Tetragonal WHfO4 from first principles

WHfO4 was built from WTiO4 (P-421m; itself made from TiO2 by substitution) by replacing Ti by Hf.

Method
The geometry is from PBE (420 eV cutoff) under symmetry constraints. Values from the machine-learned potential PET-OMat-S and r2SCAN follow a separate relaxation.

Computing times, on virtual CPUs of a shared Intel Xeon (Granite Rapids) server
Method | k-points | One run
PBE | 7×7×6 | 2.2 min on 1 CPU
r2SCAN | 7×7×6 | 59 s on 1 CPU
PET-OMat-S | n/a | under 1 s on 1 CPU
One run is the wall time to compute the 12-atom cell from scratch, at fixed geometry with those k-points, plus any analysis of its bands, orbitals and charges, which differs between methods.

The density of states is a broadened average over interpolated bands, and can be 20% or more from the value at the Fermi level itself.

Structure
The crystal is tetragonal, P-421m (No. 113), with a = 4.929 Å, c = 6.003 Å. Its sites are O 4e (0.201, 0.701, 0.131), 4e (0.280, 0.220, 0.402); Hf 2c (1/2, 0, 0.132); W 2c (0, 1/2, 0.379).

Stability
At 0 K, PET-OMat-S finds it unstable, with imaginary vibration at the zone centre (down to 167i cm⁻¹).

Properties
Property | Method and value
Formation energy (eV/atom) | PBE gives −2.508, r2SCAN gives −2.746
Volume per atom (Å³) | PBE gives 12.15, PET-OMat-S gives 12.57, r2SCAN gives 11.89
Density of states within 0.4 eV of E_F (states/eV per atom) | PBE gives 0.37, r2SCAN gives 0.25

It has no band gap in PBE, and the states at the Fermi level are mainly W d.